Relaxed structures from a DFT study of As on O's site in ZrO2 (Pca21)

They can include metastable forms and reference structures, such as a clean host or a free molecule. Learned potentials proposed many of the starting structures, and made any amorphous part.

A periodic cell (AsO127Zr64, atomic moments summing to 0.7 μB), relaxed in r2SCAN:
192
Lattice="0 10.1442 10.1948 0 10.1442 -10.1948 -10.5722 10.1442 0" pbc="T T T"
O -1.247 10.338 -9.004
O -9.107 20.031 -8.992
O -3.92 15.028 -8.94
O -6.526 15.416 -8.93
O -7.212 18.1 -8.352
O -2.038 13.178 -8.297
Zr -0.136 8.998 -7.681
Zr -2.818 11.365 -7.671
Zr -5.464 14.043 -7.66
Zr -8.098 16.403 -7.652
O -1.421 10.334 -6.404
O -4.088 15.047 -6.375
O -6.719 15.392 -6.376
O -9.236 19.957 -6.368
O -3.407 17.458 -5.855
O -0.693 7.967 -5.838
O -3.333 12.33 -5.809
O -5.991 13.033 -5.82
O -8.609 17.34 -5.771
O -6.001 18.065 -5.825
O -8.502 22.384 -5.687
O -0.697 13.209 -5.59
Zr -10.368 21.532 -5.195
Zr -2.465 8.977 -5.128
Zr -5.12 11.337 -5.117
Zr -7.776 14.035 -5.112
Zr -2.502 14.036 -5.06
Zr -10.415 16.409 -5.111
Zr -5.136 16.386 -5.089
Zr -7.762 19.059 -5.069
O -1.217 10.376 -3.868
O -1.222 5.264 -3.83
O -3.862 9.956 -3.842
O -6.501 10.332 -3.838
O -9.16 15.012 -3.819
O -3.882 15.041 -3.803
O -6.521 15.401 -3.812
O -1.228 15.438 -3.78
O -9.166 20.105 -3.84
O -3.857 20.105 -3.823
O -6.502 20.47 -3.809
O -9.135 25.186 -3.804
O -1.929 7.973 -3.292
O -4.593 12.33 -3.272
O -7.229 13.023 -3.281
O -9.872 17.404 -3.262
O -4.583 17.411 -3.27
O -1.94 18.086 -3.303
O -9.87 22.478 -3.265
O -1.992 13.077 -3.187
O -7.229 18.091 -3.234
O -7.211 23.19 -3.244
Zr -0.173 3.882 -2.569
Zr -2.791 6.265 -2.568
Zr -5.437 8.959 -2.575
Zr -0.161 9 -2.602
Zr -8.074 11.307 -2.595
Zr -2.8 11.326 -2.572
Zr -0.169 14.026 -2.562
Zr -8.106 16.381 -2.552
Zr -8.104 21.473 -2.583
Zr -5.467 14.024 -2.542
Zr -2.815 16.398 -2.539
Zr -5.449 19.105 -2.543
O -1.412 5.252 -1.288
O -4.056 9.949 -1.288
O -6.694 10.338 -1.282
O -1.419 10.339 -1.301
O -9.363 15.011 -1.265
O -4.087 15.021 -1.265
O -6.737 15.389 -1.257
O -1.435 15.41 -1.254
O -9.349 20.098 -1.293
O -4.074 20.106 -1.276
O -6.714 20.487 -1.275
O -9.361 25.168 -1.272
O -0.755 2.844 -0.779
O -5.978 7.936 -0.762
O -8.66 12.31 -0.757
O -3.34 7.255 -0.729
O -0.709 7.978 -0.734
O -3.357 12.323 -0.714
O -6.022 13.023 -0.711
O -0.705 13.036 -0.71
O -8.641 17.402 -0.716
O -3.366 17.393 -0.718
O -5.996 18.1 -0.713
O -0.707 18.098 -0.745
O -8.629 22.47 -0.727
O -3.353 22.474 -0.714
O -5.983 23.186 -0.713
O -8.617 27.512 -0.702
Zr -10.422 11.244 -0.226
Zr -2.494 3.894 -0.012
Zr -5.134 6.228 -0.042
Zr -7.738 8.925 -0.034
Zr -2.479 8.969 -0.02
Zr -5.109 11.326 -0.024
Zr -7.804 14.004 0.014
Zr -2.486 14.034 -0.008
Zr -10.406 16.435 -0.049
Zr -5.145 16.385 0.003
Zr -7.767 19.118 -0.023
Zr -2.499 19.091 -0.012
Zr -10.406 21.476 -0.025
Zr -5.137 21.475 -0.011
Zr -7.781 24.174 -0.009
Zr -10.417 26.543 -0.005
O -1.338 5.426 1.228
O -3.849 9.961 1.266
O -6.443 10.276 1.271
O -1.215 10.348 1.251
O -3.873 15.028 1.275
O -9.192 15.061 1.293
O -6.531 15.374 1.284
O -1.226 15.409 1.277
O -9.153 20.094 1.258
O -3.868 20.106 1.268
O -6.514 20.476 1.267
O -9.157 25.17 1.275
O -4.601 7.261 1.773
O -4.603 12.327 1.826
O -7.289 12.969 1.839
O -1.947 13.04 1.828
O -4.588 17.405 1.819
O -7.231 18.106 1.819
O -1.93 18.111 1.812
O -9.869 22.474 1.819
O -4.603 22.465 1.837
O -7.231 23.178 1.821
O -9.872 27.546 1.844
O -1.972 8.016 1.864
O -9.902 17.39 1.851
As -10.191 12.181 2.175
Zr -2.896 6.313 2.52
Zr -0.169 8.978 2.531
Zr -2.803 11.335 2.527
Zr -5.464 14.023 2.55
Zr -0.162 14.038 2.534
Zr -2.804 16.409 2.532
Zr -5.44 19.116 2.531
Zr -8.096 21.472 2.529
Zr -0.287 4.338 2.635
Zr -5.403 8.929 2.561
Zr -7.908 11.146 2.574
Zr -8.081 16.427 2.556
O -4.043 9.969 3.82
O -1.418 10.355 3.802
O -4.078 15.033 3.811
O -6.723 15.397 3.827
O -1.43 15.412 3.816
O -9.35 20.114 3.795
O -4.058 20.121 3.803
O -6.702 20.485 3.809
O -9.365 25.162 3.823
O -1.512 5.416 3.9
O -6.615 10.276 3.875
O -9.359 15.107 3.877
O -0.689 8.009 4.41
O -3.346 12.337 4.368
O -5.971 13.03 4.378
O -0.704 13.04 4.371
O -8.635 17.436 4.379
O -3.347 17.414 4.36
O -5.986 18.102 4.355
O -8.634 22.475 4.369
Zr -2.484 8.979 5.068
Zr -5.103 11.33 5.104
Zr -7.765 14.021 5.117
Zr -2.483 14.043 5.074
Zr -5.119 16.403 5.081
Zr -7.756 19.119 5.073
Zr -10.412 21.476 5.07
Zr -10.414 16.465 5.172
O -1.23 10.344 6.344
O -9.152 20.099 6.324
O -3.855 15.034 6.361
O -6.492 15.404 6.37
O -4.577 12.332 6.928
O -1.943 13.031 6.896
O -4.568 17.403 6.911
O -7.218 18.102 6.911
O -9.876 22.448 6.933
O -9.845 17.406 6.952
Zr -0.188 8.95 7.588
Zr -2.813 11.342 7.627
Zr -5.442 14.035 7.636
Zr -8.068 16.395 7.65
O -9.308 20.02 8.831
O -1.444 10.284 8.856
O -4.051 15.025 8.904
O -6.702 15.393 8.914

A periodic cell (AsO127Zr64, charge +2, atomic moments summing to 0.7 μB), relaxed in r2SCAN:
192
Lattice="0 10.1442 10.1948 0 10.1442 -10.1948 -10.5722 10.1442 0" pbc="T T T"
O -1.232 10.39 -8.958
O -3.863 14.984 -8.923
O -6.503 15.419 -8.92
O -7.237 18.132 -8.339
O -1.722 12.938 -8.216
As -0.071 12.014 -8.089
Zr -5.456 14.049 -7.651
Zr -0.158 8.944 -7.628
Zr -2.94 11.236 -7.593
Zr -8.084 16.403 -7.65
O -4.062 15.037 -6.371
O -6.704 15.402 -6.376
O -9.277 20.013 -6.36
O -1.483 10.281 -6.346
O -3.39 17.446 -5.854
O -0.699 7.947 -5.832
O -3.354 12.327 -5.806
O -5.991 13.034 -5.827
O -8.622 17.361 -5.794
O -5.998 18.081 -5.816
O -8.607 22.463 -5.842
O -0.674 13.204 -5.675
Zr -10.41 21.508 -5.166
Zr -2.494 8.94 -5.07
Zr -5.144 11.348 -5.078
Zr -7.768 14.039 -5.113
Zr -2.487 14.034 -5.068
Zr -10.41 16.391 -5.105
Zr -5.126 16.393 -5.091
Zr -7.769 19.058 -5.067
O -1.227 5.27 -3.83
O -3.866 9.963 -3.818
O -6.501 10.327 -3.815
O -1.212 10.36 -3.837
O -9.16 15.007 -3.816
O -3.873 15.033 -3.81
O -6.518 15.406 -3.814
O -1.221 15.424 -3.795
O -9.161 20.118 -3.838
O -3.861 20.101 -3.82
O -6.503 20.468 -3.818
O -9.125 25.195 -3.788
O -1.924 7.967 -3.267
O -4.591 12.335 -3.257
O -7.222 13.019 -3.29
O -9.864 17.407 -3.27
O -4.578 17.408 -3.272
O -1.931 18.079 -3.303
O -9.85 22.495 -3.309
O -7.202 23.169 -3.281
O -1.963 13.053 -3.234
O -7.229 18.098 -3.237
Zr -0.167 3.893 -2.578
Zr -2.802 6.265 -2.572
Zr -0.152 8.991 -2.579
Zr -8.057 11.308 -2.598
Zr -2.799 11.33 -2.553
Zr -0.154 14.031 -2.559
Zr -2.81 16.387 -2.552
Zr -8.097 21.471 -2.572
Zr -5.441 8.957 -2.548
Zr -5.461 14.035 -2.54
Zr -8.104 16.389 -2.55
Zr -5.445 19.104 -2.547
O -1.418 5.265 -1.289
O -4.058 9.95 -1.271
O -6.701 10.341 -1.258
O -1.417 10.336 -1.284
O -9.366 15.024 -1.258
O -4.08 15.03 -1.268
O -6.729 15.4 -1.262
O -1.426 15.414 -1.263
O -9.345 20.106 -1.287
O -4.065 20.11 -1.273
O -6.703 20.49 -1.277
O -9.35 25.172 -1.263
O -0.758 2.878 -0.774
O -8.667 12.326 -0.768
O -3.348 7.252 -0.722
O -5.997 7.947 -0.727
O -0.705 7.972 -0.722
O -3.358 12.332 -0.711
O -6.024 13.03 -0.707
O -0.706 13.032 -0.726
O -8.645 17.404 -0.705
O -3.366 17.4 -0.726
O -5.994 18.104 -0.711
O -0.709 18.11 -0.736
O -8.631 22.481 -0.738
O -3.337 22.478 -0.71
O -5.982 23.176 -0.722
O -8.608 27.524 -0.681
Zr -10.411 11.264 -0.335
Zr -2.495 3.921 -0.069
Zr -5.126 6.241 -0.032
Zr -7.754 8.953 0.005
Zr -2.479 8.972 -0.013
Zr -5.115 11.329 -0.013
Zr -7.793 14.021 -0.006
Zr -2.479 14.038 -0.008
Zr -10.408 16.436 -0.029
Zr -5.146 16.386 0.002
Zr -7.766 19.126 -0.029
Zr -2.501 19.065 -0.03
Zr -10.409 21.48 -0.013
Zr -5.13 21.473 -0.016
Zr -7.774 24.171 0.002
Zr -10.407 26.545 -0.014
O -1.314 5.323 1.249
O -9.141 10.102 1.238
O -3.854 9.957 1.277
O -6.461 10.308 1.299
O -1.216 10.344 1.262
O -9.179 15.032 1.315
O -3.87 15.027 1.273
O -6.531 15.377 1.284
O -1.217 15.422 1.278
O -9.154 20.088 1.265
O -3.893 20.061 1.275
O -6.512 20.49 1.273
O -9.147 25.186 1.283
O -4.605 7.244 1.792
O -1.955 7.989 1.848
O -4.614 12.332 1.83
O -7.35 12.983 1.825
O -1.942 13.04 1.826
O -4.594 17.391 1.826
O -7.241 18.114 1.812
O -1.939 18.129 1.812
O -9.855 22.486 1.815
O -4.52 22.495 1.822
O -7.203 23.172 1.823
O -9.854 27.588 1.819
O -9.912 17.353 1.877
Zr -2.876 6.309 2.523
Zr -0.164 8.977 2.539
Zr -2.806 11.339 2.531
Zr -5.465 14.027 2.548
Zr -0.162 14.04 2.538
Zr -2.809 16.401 2.533
Zr -5.475 19.088 2.533
Zr -8.099 21.472 2.54
Zr -5.414 8.937 2.559
Zr -7.932 11.219 2.627
Zr -8.064 16.439 2.564
Zr -0.188 4.357 2.683
O -4.06 9.971 3.825
O -1.425 10.352 3.802
O -4.083 15.025 3.808
O -6.72 15.392 3.835
O -1.431 15.409 3.816
O -9.358 20.123 3.801
O -4.108 20.099 3.833
O -6.716 20.484 3.826
O -9.354 25.171 3.82
O -1.46 5.416 3.874
O -6.652 10.295 3.858
O -9.319 15.136 3.912
O -6.003 18.085 4.348
O -0.686 8.021 4.422
O -3.353 12.338 4.372
O -6.011 13.004 4.351
O -0.701 13.044 4.38
O -3.351 17.4 4.365
O -8.636 17.453 4.38
O -8.638 22.481 4.386
Zr -2.49 8.982 5.071
Zr -5.105 11.332 5.107
Zr -7.765 14.032 5.123
Zr -2.484 14.04 5.076
Zr -5.125 16.398 5.084
Zr -7.76 19.122 5.086
Zr -10.418 21.476 5.076
Zr -10.404 16.495 5.194
O -1.24 10.346 6.346
O -9.157 20.102 6.332
O -3.863 15.032 6.364
O -6.492 15.401 6.376
O -4.574 12.333 6.924
O -1.942 13.04 6.907
O -4.566 17.412 6.913
O -7.211 18.1 6.92
O -9.838 17.405 6.973
O -9.892 22.425 6.981
Zr -0.191 8.946 7.58
Zr -2.817 11.344 7.616
Zr -5.445 14.03 7.635
Zr -8.055 16.401 7.67
O -9.287 19.992 8.836
O -1.438 10.287 8.856
O -4.038 15.014 8.909
O -6.688 15.391 8.925

A periodic cell (AsO127Zr64, charge +5), relaxed in r2SCAN:
192
Lattice="0 10.1442 10.1948 0 10.1442 -10.1948 -10.5722 10.1442 0" pbc="T T T"
O -3.871 15.018 -8.898
O -6.518 15.408 -8.915
O -0.637 10.281 -8.802
O -7.225 18.099 -8.424
O -1.744 12.885 -8.35
Zr -8.076 16.365 -7.684
Zr -5.48 14.063 -7.64
Zr -2.975 11.381 -7.538
As -10.564 21.416 -7.416
Zr -0.16 8.485 -7.337
O -9.236 20.176 -7.209
O -1.608 10.028 -6.483
O -4.073 15.041 -6.356
O -6.736 15.411 -6.361
O -6.673 20.36 -6.239
O -8.911 17.637 -6.056
O -6.09 17.999 -5.859
O -3.358 12.359 -5.783
O -5.998 13.045 -5.838
O -0.716 13.268 -5.774
O -3.386 17.428 -5.818
O -8.793 22.487 -5.752
O -0.853 7.809 -5.606
Zr -7.759 14.01 -5.108
Zr -2.511 14.127 -5.116
Zr -5.136 16.388 -5.083
Zr -2.619 8.908 -5.042
Zr -5.201 11.362 -5.047
Zr -10.412 16.275 -5.036
Zr -7.759 19.016 -4.998
Zr -0.077 11.715 -4.644
O -9.218 20.22 -4.023
O -1.246 5.262 -3.795
O -3.918 9.972 -3.786
O -6.521 10.324 -3.798
O -1.299 10.289 -3.836
O -9.153 15.005 -3.807
O -3.862 15.022 -3.788
O -6.52 15.4 -3.809
O -1.275 15.432 -3.813
O -3.854 20.102 -3.795
O -6.495 20.434 -3.763
O -9.182 25.167 -3.808
O -1.728 12.865 -3.446
O -7.172 23.121 -3.351
O -4.533 12.373 -3.267
O -7.183 12.988 -3.321
O -9.806 17.434 -3.329
O -4.581 17.411 -3.278
O -7.212 18.075 -3.287
O -1.918 18.113 -3.26
O -1.982 7.963 -3.191
O -9.772 22.57 -3.038
Zr -0.179 3.899 -2.565
Zr -0.19 8.937 -2.58
Zr -5.446 8.965 -2.565
Zr -8.056 11.332 -2.552
Zr -2.823 16.427 -2.555
Zr -2.829 6.251 -2.525
Zr -2.843 11.313 -2.53
Zr -5.441 14.048 -2.536
Zr -0.203 14.151 -2.482
Zr -8.097 16.38 -2.522
Zr -5.407 19.104 -2.502
Zr -8.025 21.437 -2.54
O -9.331 20.08 -1.355
O -1.44 5.27 -1.259
O -4.067 9.959 -1.256
O -1.412 10.351 -1.287
O -9.374 15.064 -1.277
O -4.068 15.055 -1.253
O -6.705 15.42 -1.274
O -1.448 15.405 -1.265
O -9.338 25.155 -1.261
O -6.686 10.324 -1.249
O -4.041 20.098 -1.239
O -6.684 20.475 -1.24
O -0.746 2.941 -0.767
O -6.002 7.932 -0.75
O -8.645 12.401 -0.798
O -6.018 13.031 -0.757
O -8.633 27.531 -0.765
O -3.379 7.256 -0.693
O -0.715 7.976 -0.741
O -3.373 12.346 -0.742
O -0.73 13.042 -0.716
O -8.642 17.412 -0.718
O -3.362 17.45 -0.744
O -6.009 18.099 -0.729
O -0.724 18.066 -0.746
O -8.592 22.422 -0.671
O -3.341 22.492 -0.713
O -5.987 23.147 -0.736
Zr -10.39 11.454 -0.217
Zr -2.512 3.912 -0.008
Zr -5.118 6.221 -0.001
Zr -7.656 8.856 -0.04
Zr -2.493 8.984 -0.011
Zr -5.148 11.343 0.005
Zr -2.487 14.013 0.029
Zr -7.765 14.094 -0.04
Zr -10.422 16.445 -0.01
Zr -5.13 16.426 -0.008
Zr -2.455 19.035 0.023
Zr -7.769 19.114 0.008
Zr -10.403 21.465 -0.033
Zr -5.106 21.465 0.006
Zr -7.766 24.137 0.01
Zr -10.409 26.509 -0.028
O -1.275 5.287 1.266
O -3.916 9.95 1.287
O -6.611 10.37 1.339
O -1.244 10.35 1.267
O -9.179 15.034 1.284
O -3.881 15.036 1.283
O -1.212 15.388 1.285
O -6.516 15.489 1.273
O -9.162 20.1 1.261
O -3.738 20.129 1.316
O -6.464 20.474 1.302
O -9.146 25.152 1.284
O -9.593 12.307 1.686
O -7.147 13.146 1.705
O -9.777 27.55 1.658
O -4.621 7.255 1.827
O -1.951 7.987 1.82
O -4.598 12.348 1.802
O -9.886 17.401 1.844
O -4.542 17.445 1.787
O -1.853 18.028 1.816
O -7.24 18.126 1.84
O -9.883 22.468 1.82
O -4.565 22.523 1.818
O -7.217 23.172 1.846
O -1.962 13.033 1.858
Zr -2.854 6.329 2.536
Zr -0.176 8.989 2.545
Zr -2.835 11.318 2.547
Zr -5.426 14.099 2.494
Zr -0.197 4.114 2.554
Zr -5.47 8.943 2.565
Zr -0.17 14.003 2.554
Zr -8.092 16.432 2.558
Zr -2.838 16.356 2.553
Zr -5.47 19.088 2.578
Zr -8.11 21.469 2.552
Zr -7.63 11.626 2.857
O -1.425 5.364 3.79
O -4.084 9.943 3.849
O -1.447 10.359 3.846
O -4.096 15.013 3.844
O -9.354 15.07 3.837
O -6.712 15.347 3.834
O -1.44 15.395 3.838
O -9.384 20.107 3.847
O -9.334 25.206 3.827
O -4.19 20.157 3.879
O -6.77 20.483 3.855
O -6.224 12.792 4.114
O -3.432 17.41 4.314
O -0.715 7.988 4.387
O -3.429 12.357 4.367
O -0.716 13.04 4.415
O -8.65 17.406 4.391
O -6.045 18.077 4.359
O -8.668 22.484 4.386
Zr -2.472 8.967 5.108
Zr -5.091 11.287 5.147
Zr -2.505 14.015 5.108
Zr -7.804 14.072 5.135
Zr -5.156 16.396 5.104
Zr -10.419 16.455 5.113
Zr -7.798 19.113 5.105
Zr -10.431 21.471 5.126
O -1.218 10.331 6.429
O -3.885 15.027 6.388
O -6.529 15.373 6.373
O -9.15 20.09 6.443
O -4.56 12.331 6.915
O -1.94 13.022 6.922
O -9.868 17.397 6.939
O -4.575 17.421 6.888
O -7.212 18.089 6.926
O -9.88 22.445 6.998
Zr -8.075 16.399 7.642
Zr -0.155 8.938 7.677
Zr -2.794 11.328 7.668
Zr -5.447 14.021 7.657
O -4.062 15.01 8.943
O -6.7 15.383 8.925
O -1.406 10.35 9.017
O -9.307 20.066 9.098

A periodic cell (AsO127Zr64, charge +4, atomic moments summing to 0.7 μB), relaxed in r2SCAN:
192
Lattice="0 10.1442 10.1948 0 10.1442 -10.1948 -10.5722 10.1442 0" pbc="T T T"
O -1.17 10.587 -8.85
O -3.888 14.995 -8.921
O -6.525 15.443 -8.917
O -7.266 18.166 -8.325
O -1.813 12.995 -8.201
As -0.346 12.013 -7.672
Zr -0.161 8.907 -7.592
Zr -3.069 11.25 -7.594
Zr -5.489 14.073 -7.65
Zr -8.092 16.413 -7.648
O -4.08 15.053 -6.372
O -6.719 15.419 -6.372
O -1.484 10.36 -6.333
O -9.313 20.055 -6.336
O -0.615 13.027 -6.048
O -8.649 22.478 -5.853
O -0.712 7.973 -5.823
O -3.394 12.365 -5.826
O -6.008 13.046 -5.824
O -8.651 17.393 -5.805
O -3.391 17.443 -5.837
O -6.004 18.092 -5.82
Zr -2.508 8.943 -5.051
Zr -5.177 11.366 -5.051
Zr -7.781 14.043 -5.111
Zr -2.527 14.06 -5.1
Zr -10.421 16.385 -5.094
Zr -5.14 16.408 -5.09
Zr -7.75 19.057 -5.068
Zr -10.352 21.4 -4.983
O -1.228 5.266 -3.825
O -3.856 9.986 -3.808
O -6.509 10.336 -3.796
O -1.197 10.303 -3.792
O -9.169 15.016 -3.82
O -3.857 15.016 -3.832
O -6.516 15.405 -3.814
O -1.222 15.385 -3.833
O -9.134 20.109 -3.797
O -3.865 20.101 -3.814
O -6.497 20.471 -3.806
O -9.135 25.194 -3.795
O -1.881 12.978 -3.409
O -1.933 7.954 -3.269
O -4.578 12.355 -3.256
O -7.227 13.025 -3.282
O -9.869 17.402 -3.261
O -4.58 17.395 -3.268
O -7.219 18.094 -3.256
O -1.929 18.081 -3.291
O -9.827 22.508 -3.306
O -7.203 23.169 -3.295
Zr -0.167 3.898 -2.558
Zr -2.815 6.264 -2.567
Zr -8.069 11.323 -2.579
Zr -8.098 16.392 -2.558
Zr -2.812 16.395 -2.565
Zr -5.453 8.962 -2.532
Zr -0.157 8.951 -2.519
Zr -2.8 11.344 -2.542
Zr -5.465 14.043 -2.538
Zr -0.154 14.054 -2.547
Zr -5.441 19.1 -2.546
Zr -8.063 21.486 -2.53
O -1.42 5.263 -1.295
O -4.073 9.968 -1.265
O -1.437 10.34 -1.265
O -9.352 15.035 -1.271
O -4.078 15.05 -1.28
O -6.72 15.423 -1.266
O -1.425 15.418 -1.286
O -9.355 20.122 -1.267
O -4.062 20.113 -1.272
O -6.7 20.488 -1.269
O -9.353 25.182 -1.264
O -6.721 10.351 -1.244
O -0.734 13.027 -0.768
O -0.716 2.904 -0.65
O -3.364 7.263 -0.72
O -6.019 7.967 -0.71
O -0.728 7.981 -0.703
O -8.681 12.335 -0.722
O -3.369 12.366 -0.743
O -6.029 13.042 -0.716
O -8.66 17.427 -0.719
O -3.362 17.418 -0.736
O -6.001 18.115 -0.707
O -0.721 18.133 -0.712
O -8.644 22.493 -0.729
O -3.347 22.481 -0.699
O -6.006 23.177 -0.735
O -8.624 27.552 -0.687
Zr -10.396 11.263 -0.258
Zr -2.521 3.929 -0.073
Zr -10.406 16.449 -0.063
Zr -5.139 6.254 -0.033
Zr -7.766 8.971 0.027
Zr -2.509 8.988 0.004
Zr -5.124 11.342 -0.009
Zr -7.774 14.041 -0.022
Zr -2.491 14.056 -0.001
Zr -5.15 16.4 -0.003
Zr -7.779 19.141 -0.02
Zr -2.519 19.059 -0.032
Zr -10.428 21.488 0
Zr -5.153 21.478 -0.031
Zr -7.784 24.185 0.01
Zr -10.408 26.555 -0.022
O -1.356 5.384 1.213
O -3.87 9.982 1.284
O -9.176 10.212 1.262
O -6.475 10.336 1.305
O -1.231 10.356 1.277
O -9.182 15.041 1.275
O -3.877 15.048 1.271
O -6.534 15.398 1.281
O -1.232 15.455 1.274
O -9.173 20.087 1.279
O -3.915 20.067 1.266
O -6.531 20.501 1.279
O -9.167 25.207 1.282
O -4.627 7.262 1.796
O -4.613 12.357 1.82
O -7.361 13.019 1.822
O -1.947 13.056 1.815
O -4.595 17.413 1.821
O -7.26 18.124 1.813
O -1.946 18.202 1.828
O -9.871 22.502 1.813
O -4.581 22.506 1.807
O -7.229 23.194 1.833
O -9.858 27.609 1.803
O -1.98 8.016 1.869
O -9.946 17.313 1.899
Zr -2.908 6.337 2.525
Zr -0.178 8.981 2.549
Zr -2.81 11.355 2.543
Zr -0.176 14.055 2.541
Zr -2.824 16.419 2.535
Zr -5.506 19.089 2.541
Zr -8.12 21.483 2.549
Zr -0.181 4.45 2.572
Zr -5.426 8.969 2.556
Zr -7.941 11.274 2.637
Zr -5.464 14.045 2.551
Zr -8.059 16.453 2.572
O -4.069 9.982 3.83
O -1.433 10.36 3.819
O -4.085 15.049 3.807
O -6.73 15.399 3.836
O -1.44 15.431 3.819
O -9.374 20.129 3.817
O -4.137 20.113 3.847
O -6.736 20.496 3.837
O -9.363 25.188 3.82
O -1.451 5.386 3.85
O -6.667 10.307 3.863
O -9.346 15.138 3.89
O -6.028 13.003 4.338
O -6.023 18.089 4.344
O -0.7 8.02 4.422
O -3.361 12.354 4.379
O -0.714 13.055 4.384
O -3.361 17.425 4.365
O -8.642 17.457 4.384
O -8.656 22.49 4.394
Zr -2.498 8.991 5.077
Zr -5.11 11.34 5.116
Zr -7.772 14.037 5.115
Zr -2.486 14.052 5.088
Zr -5.137 16.411 5.092
Zr -7.775 19.137 5.098
Zr -10.43 21.486 5.089
Zr -10.401 16.511 5.19
O -1.247 10.349 6.373
O -3.873 15.041 6.364
O -6.504 15.408 6.375
O -9.165 20.111 6.356
O -4.573 12.341 6.931
O -1.943 13.049 6.948
O -4.576 17.426 6.913
O -7.22 18.109 6.925
O -9.854 17.409 6.978
O -9.898 22.438 7
Zr -0.194 8.957 7.598
Zr -2.824 11.345 7.628
Zr -5.454 14.041 7.633
Zr -8.06 16.412 7.668
O -1.421 10.325 8.915
O -4.049 15.022 8.911
O -6.696 15.404 8.927
O -9.32 20.033 8.864
